Relaxed structures: Cd3HgSeTe3

In Cd3HgSeTe3, every Cd atom was replaced by Mg, Zn or Pb. Each began in the structure of Cd3HgSeTe3, and the atoms and the lattice relaxed within its symmetry.

Mg3HgSeTe3 (R3m), held on the lattice of Cd3HgSeTe3, relaxed in PBEsol (Quantum ESPRESSO):
{"group": "R3m", "cell": {"a": 4.535, "c": 44.363}, "sites": [["Hg", "3a", 0, 0, 0.0044], ["Mg", "3a", 0, 0, 0.2506], ["Mg", "3a", 0, 0, 0.4983], ["Mg", "3a", 0, 0, 0.7459], ["Se", "3a", 0, 0, 0.065], ["Te", "3a", 0, 0, 0.3143], ["Te", "3a", 0, 0, 0.562], ["Te", "3a", 0, 0, 0.8096]]}
